Relaxed structures: NbNi4

In NbNi4, every Nb atom was replaced by Cr, Mo or Re. Each began in the structure of NbNi4, and the atoms and the lattice relaxed within its symmetry.

CrNi4 (I4/m), held on the lattice of NbNi4, spin-polarized, relaxed in PBEsol (VASP):
{"group": "I4/m", "cell": {"a": 5.729, "c": 3.539}, "sites": [["Cr", "2a", 0, 0, 0], ["Ni", "8h", 0.1014, 0.7048, 0.5]]}
